Crystal record: LuCu7O12 (Im-3)

This crystal was modelled from YCu7O12 (Im-3) by replacing Y by Lu.

How was it computed?
Structure relaxed by r2SCAN in the program VASP. Relaxed separately: PBEsol (VASP), the machine-learned potential MACE-MPA-0 and SG4 (VASP).

Computing times, on virtual CPUs of a shared Intel Xeon server
Method | k-points | One run
r2SCAN (VASP) | 6×6×6 | not given
r2SCAN (GPAW) | 6×6×6 | 16 min on 8 CPUs
PBEsol (VASP) | 6×6×6 | not given
SG4 (VASP) | 6×6×6 | not given
MACE-MPA-0 | n/a | under 1 s on 1 CPU
PBEsol+DMFT (w2dynamics) | 8×8×8 | not given
One run is the wall time to compute the 20-atom cell from scratch, at fixed geometry with those k-points, plus any analysis of its bands, orbitals and charges, which differs between methods. DMFT's k-points and times are for primitive cells, which can have fewer atoms, and one run covers its bands and all the iterations of its loop.

SG4 is a GGA for solids, built on the semiclassical atom's expansion to fourth order. The density of states is a broadened average over interpolated bands, and can be 20% or more from the value at the Fermi level itself.

What does the calculation predict?
Method | Formation energy (eV/atom) | Volume per atom (Å³) | Bulk modulus (GPa) | Density of states within 0.4 eV of E_F (states/eV per atom)
r2SCAN | −1.017 | 9.42 | n/a | 0.37
PBEsol | −0.913 | 9.38 | n/a | 0.44
MACE-MPA-0 | −0.988 | 9.81 | 180 | n/a
SG4 | n/a | 9.39 | n/a | 0.44

It has no band gap in r2SCAN, and the states at the Fermi level are mainly Cu d and O p. Dynamical mean-field theory (PBEsol+DMFT in w2dynamics; U = 9.4 eV and J = 0.98 eV on Cu d; a static U of 8 eV on O p; no 4f states) describes the paramagnet at 600 K. Such results depend on U and J, and some true Mott insulators stay metals. The paramagnet is a Fermi liquid. It has a mass enhancement of 1.4 and no large unscreened d moment.

What is known of its stability?
At 0 K, MACE-MPA-0 finds no imaginary vibration at the zone centre.

Where are the atoms?
The crystal is cubic (Im-3). Its primitive cell in extended XYZ format, in Å:
20
Lattice="-3.611 3.611 3.611 3.611 -3.611 3.611 3.611 3.611 -3.611" pbc="T T T"
O 5.019 1.224 0
O -1.408 2.387 3.611
O 1.408 2.387 3.611
O 2.203 1.224 0
O 2.387 3.611 -1.408
O 1.224 0 5.019
O 1.224 0 2.203
O 2.387 3.611 1.408
O 0 2.203 1.224
O 3.611 1.408 2.387
O 3.611 -1.408 2.387
O 0 5.019 1.224
Cu 0 0 3.611
Cu 0 3.611 0
Cu 3.611 0 0
Cu -1.806 1.806 1.806
Cu 1.806 1.806 1.806
Cu 1.806 -1.806 1.806
Cu 1.806 1.806 -1.806
Lu 0 0 0